Relaxed structures: LaOBiS2

A uniaxial stress strained LaOBiS2 along [110]. Positive strain is tensile. Indices refer to the conventional cell of the ordered crystal (P4/nmm). The atoms and the rest of the lattice relaxed, so that the only stress is the imposed one.

LaOBiS2 (P4/nmm), relaxed in PBE+D3(BJ) (our DFT code):
{"group": "P4/nmm", "origin": 2, "cell": {"a": 4.021, "c": 13.916}, "sites": [["Bi", "2c", 0.25, 0.25, 0.8713], ["La", "2c", 0.25, 0.25, 0.4097], ["O", "2b", 0.25, 0.75, 0.5], ["S", "2c", 0.25, 0.25, 0.1069], ["S", "2c", 0.25, 0.25, 0.6916]]}

LaOBiS2 (P4/nmm), relaxed in r2SCAN+rVV10 (our DFT code):
{"group": "P4/nmm", "origin": 2, "cell": {"a": 4.031, "c": 13.972}, "sites": [["Bi", "2c", 0.25, 0.25, 0.8697], ["La", "2c", 0.25, 0.25, 0.4105], ["O", "2b", 0.25, 0.75, 0.5], ["S", "2c", 0.25, 0.25, 0.1098], ["S", "2c", 0.25, 0.25, 0.6916]]}

LaOBiS2 (P4/nmm), relaxed in vdW-DF-cx (SIESTA):
{"group": "P4/nmm", "origin": 2, "cell": {"a": 4.051, "c": 13.84}, "sites": [["Bi", "2c", 0.25, 0.25, 0.8716], ["La", "2c", 0.25, 0.25, 0.4096], ["O", "2b", 0.25, 0.75, 0.5], ["S", "2c", 0.25, 0.25, 0.106], ["S", "2c", 0.25, 0.25, 0.6882]]}

LaOBiS2 (P4/nmm), -0.75% uniaxial strain along [110], relaxed in PBE+D3(BJ) (our DFT code):
{"group": "Cmme", "cell": {"a": 5.644, "b": 5.69, "c": 13.961}, "sites": [["Bi", "4g", 0, 0.25, 0.8712], ["La", "4g", 0, 0.25, 0.4097], ["O", "4b", 0.25, 0, 0.5], ["S", "4g", 0, 0.25, 0.106], ["S", "4g", 0, 0.25, 0.692]]}

LaOBiS2 (P4/nmm), -0.75% uniaxial strain along [110], relaxed in r2SCAN+rVV10 (our DFT code):
{"group": "Cmme", "cell": {"a": 5.658, "b": 5.705, "c": 14.018}, "sites": [["Bi", "4g", 0, 0.25, 0.8696], ["La", "4g", 0, 0.25, 0.4104], ["O", "4b", 0.25, 0, 0.5], ["S", "4g", 0, 0.25, 0.1089], ["S", "4g", 0, 0.25, 0.692]]}

LaOBiS2 (P4/nmm), +0.75% uniaxial strain along [110], relaxed in PBE+D3(BJ) (our DFT code):
{"group": "Cmme", "cell": {"a": 5.682, "b": 5.729, "c": 13.875}, "sites": [["Bi", "4g", 0, 0.25, 0.1285], ["La", "4g", 0, 0.25, 0.5901], ["O", "4b", 0.25, 0, 0.5], ["S", "4g", 0, 0.25, 0.3087], ["S", "4g", 0, 0.25, 0.8924]]}

LaOBiS2 (P4/nmm), +0.75% uniaxial strain along [110], relaxed in r2SCAN+rVV10 (our DFT code):
{"group": "Cmme", "cell": {"a": 5.696, "b": 5.744, "c": 13.931}, "sites": [["Bi", "4g", 0, 0.25, 0.1302], ["La", "4g", 0, 0.25, 0.5894], ["O", "4b", 0.25, 0, 0.5], ["S", "4g", 0, 0.25, 0.3087], ["S", "4g", 0, 0.25, 0.8896]]}

LaOBiS2 (P4/nmm), +1.5% uniaxial strain along [110], relaxed in PBE+D3(BJ) (our DFT code):
{"group": "Cmme", "cell": {"a": 5.678, "b": 5.772, "c": 13.835}, "sites": [["Bi", "4g", 0, 0.25, 0.1284], ["La", "4g", 0, 0.25, 0.59], ["O", "4b", 0.25, 0, 0.5], ["S", "4g", 0, 0.25, 0.309], ["S", "4g", 0, 0.25, 0.8917]]}

LaOBiS2 (P4/nmm), +1.5% uniaxial strain along [110], relaxed in r2SCAN+rVV10 (our DFT code):
{"group": "Cmme", "cell": {"a": 5.692, "b": 5.787, "c": 13.889}, "sites": [["Bi", "4g", 0, 0.25, 0.1301], ["La", "4g", 0, 0.25, 0.5893], ["O", "4b", 0.25, 0, 0.5], ["S", "4g", 0, 0.25, 0.309], ["S", "4g", 0, 0.25, 0.8888]]}

LaOBiS2 (P4/nmm), +1.5% uniaxial strain along [110], relaxed in vdW-DF-cx (SIESTA):
{"group": "Cmme", "cell": {"a": 5.724, "b": 5.814, "c": 13.735}, "sites": [["Bi", "4g", 0, 0.25, 0.1279], ["La", "4g", 0, 0.25, 0.5902], ["O", "4b", 0.25, 0, 0.5], ["S", "4g", 0, 0.25, 0.3125], ["S", "4g", 0, 0.25, 0.8915]]}

LaOBiS2 (P4/nmm), +1.5% uniaxial strain along [110], other dimensions held, relaxed in PBE+D3(BJ) (our DFT code):
{"group": "Cmme", "cell": {"a": 5.687, "b": 5.772, "c": 13.916}, "sites": [["Bi", "4g", 0, 0.25, 0.129], ["La", "4g", 0, 0.25, 0.5896], ["O", "4b", 0.25, 0, 0.5], ["S", "4g", 0, 0.25, 0.3089], ["S", "4g", 0, 0.25, 0.8922]]}

LaOBiS2 (P4/nmm), +1.5% uniaxial strain along [110], other dimensions held, relaxed in r2SCAN+rVV10 (our DFT code):
{"group": "Cmme", "cell": {"a": 5.701, "b": 5.787, "c": 13.972}, "sites": [["Bi", "4g", 0, 0.25, 0.1308], ["La", "4g", 0, 0.25, 0.5888], ["O", "4b", 0.25, 0, 0.5], ["S", "4g", 0, 0.25, 0.309], ["S", "4g", 0, 0.25, 0.8893]]}
